Tetragonal La2ScAg from first principles

La2ScAg was modelled from La2YAg (I4/mmm) by replacing Y by Sc.

PBEsol: plane-wave DFT (our DFT code), gave the structure
PET-OMat-S: machine-learned potential, relaxed for itself
r2SCAN: meta-GGA DFT (our DFT code), relaxed for itself

Computing times, on virtual CPUs of a shared Intel Xeon server
Method | k-points | One run
PBEsol (our DFT code) | 7×7×7 | 62 s on 2 CPUs
r2SCAN (our DFT code) | 7×7×7 | 1.9 min on 1 CPU
RPA@r2SCAN (VASP) | n/a | not given
PET-OMat-S | n/a | under 1 s on 1 CPU
One run is the wall time to compute the 8-atom cell from scratch, at fixed geometry with those k-points, plus any analysis of its bands, orbitals and charges, which differs between methods. The RPA's time for a cell covers about twenty starts of its program, on the primitive cell and several k-meshes, which count as one run.

The density of states is a broadened average over interpolated bands, and can be 20% or more from the value at the Fermi level itself.

The crystal is tetragonal (I4/mmm). Its primitive cell in fractional coordinates:
a, b, c = 5.106, 5.106, 8.993 Å; α, β, γ = 106.49°, 73.51°, 90°
Sc 0.3451 0.6549 0.3097
Sc 0.6549 0.3451 0.6903
Ag 0.75 0.75 0.5
Ag 0.25 0.25 0.5
La 0.5 0 0
La 0 0.5 0
La 0.137 0.863 0.726
La 0.863 0.137 0.274

Method | Formation energy (eV/atom) | Volume per atom (Å³) | Bulk modulus (GPa) | Density of states at E_F (states/eV per atom)
PBEsol | −0.084 | 26.84 | n/a | 1.21
PET-OMat-S | −0.092 | 28.87 | 40 | n/a
r2SCAN | −0.086 | 28.54 | n/a | 1.07

It has no band gap in PBEsol, and the states at the Fermi level are mainly La d and Sc d.

At 0 K, PET-OMat-S finds no imaginary vibration in a supercell of 32 atoms. The RPA's numerical error is about 5 meV per atom in a crystal with a clear gap and 15 in one without, or at times three times that, so it doesn't resolve smaller differences. In RPA@r2SCAN (VASP), at the PBEsol geometry and so with some strain energy, this crystal's formation energy from the elements is −0.050 eV/atom.